Trigonal SrPbSbI from first principles

SrPbSbI was modelled from SrPbAsI (R3m; itself made from PbSe by substitution) by replacing As by Sb.

How was it computed?
We optimised the atoms and lattice with plane-wave rev-vdW-DF2 in Quantum ESPRESSO, keeping the symmetry. We then ran the hybrid r2SCANh (VASP) and GLLB-SC (GPAW) on the result.

Computing times, on virtual CPUs of a shared server
Method | k-points | One run
rev-vdW-DF2 (Quantum ESPRESSO) | 8×8×8 | 2.9 min on 6 CPUs
GLLB-SC (GPAW) | 8×8×8 | not given
r2SCANh (VASP) | 5×5×5 | not given
One run is the wall time to compute the 4-atom cell from scratch, at fixed geometry with those k-points, plus any analysis of its bands, orbitals and charges, which differs between methods.

The r2SCANh k-mesh misses a band edge, which was reached by a step of 0.19 eV along the rev-vdW-DF2 bands. Spin-orbit coupling is left out of the properties listed below, though the crystal holds I and Pb. The formation energy's elemental references include the I2 molecule. In rev-vdW-DF2, the valence edge lies off the points of symmetry and was only roughly located, which at times puts the hole mass 10% or more off.

Where are the atoms?
The crystal is trigonal (R3m). Its primitive cell in POSCAR format:
SrPbSbI
1.0
2.3139 4.0078 0
-2.3139 4.0078 0
0 -2.6718 8.2357
Sb Sr I Pb
1 1 1 1
Direct
0.7482 0.7482 0.2445
0.4925 0.4925 0.4774
0.24 0.24 0.7199
0.0194 0.0194 0.0582

Sr has 3 I at 3.34 and 3 Sb at 3.29 Å.

What does the calculation predict?
Property | rev-vdW-DF2 | r2SCANh | GLLB-SC
Band gap (eV) | 1.25 | 1.83 | 2.10
Formation energy (eV/atom) | −1.043 | n/a | n/a
Volume per atom (Å³) | 38.19 | n/a | n/a
Harmonic-mean electron mass (m_e) | 0.335 | n/a | 0.338
Harmonic-mean hole mass (m_e) | 0.52 | n/a | 0.59

In rev-vdW-DF2 the gap is indirect.